Computed properties of ZrTa5Ru6 (P2/m)

The starting structure is a calculated one from the Alexandria database (agm006075003).

How was it computed?
r2SCAN: meta-GGA DFT (our DFT code), gave the structure
HSE06: hybrid DFT (our DFT code), at the r2SCAN geometry
PBEsol: plane-wave DFT (our DFT code), relaxed for itself

Computing times, on virtual CPUs of a shared AMD EPYC server
Method | k-points | One run
r2SCAN (our DFT code) | 7×5×5 | 96 s on 1 CPU
r2SCAN (VASP) | 7×5×5 | not given
PBEsol (our DFT code) | 7×5×5 | 52 s on 1 CPU
r2SCAN+SOC (our DFT code) | 7×5×5 | 94 s on 4 CPUs
rMS-RPBEl (VASP) | 7×5×5 | not given
HSE06 (our DFT code) | 7×5×5 | 69 s on 8 CPUs
HISS (our DFT code) | 7×5×5 | 64 s on 8 CPUs
One run is the wall time to compute the 12-atom cell from scratch, at fixed geometry with those k-points, plus any analysis of its bands, orbitals and charges, which differs between methods.

HSE06 tends to make a metal's bands too wide and its moments too large, so a GGA is often nearer to measurement. The density of states is a broadened average over interpolated bands, and can be 20% or more from the value at the Fermi level itself.

Where are the atoms?
The crystal is monoclinic (P2/m). Its primitive cell in fractional coordinates:
a, b, c = 4.524, 6.17, 7.07 Å; α, β, γ = 90°, 104.11°, 90°
Zr 0 0 0
Ru 0.5 0.2555 0
Ru 0.5 0.7445 0
Ru 0.1271 0.2534 0.3188
Ru 0.8729 0.7466 0.6812
Ru 0.8729 0.2534 0.6812
Ru 0.1271 0.7466 0.3188
Ta 0 0.5 0
Ta 0.355 0 0.6538
Ta 0.645 0 0.3462
Ta 0.3555 0.5 0.6574
Ta 0.6445 0.5 0.3426

What does the calculation predict?
Method | Formation energy (eV/atom) | Volume per atom (Å³) | Bulk modulus (GPa) | Density of states within 0.4 eV of E_F (states/eV per atom)
r2SCAN | −0.420 | 15.95 | n/a | 0.64
HSE06 | n/a | n/a | n/a | 0.47
PBEsol | −0.353 | 15.68 | 259 | 0.70

It has no band gap in r2SCAN, and the states at the Fermi level are mainly Ta d and Ru d. It has none in HSE06 or HISS either.

What is known of its stability?
At 0 K, PBEsol finds no imaginary vibration at the zone centre, though the machine-learned potential PET-MAD-S 1.6 finds it unstable, with imaginary vibration in a supercell of 48 atoms (down to 54i cm⁻¹).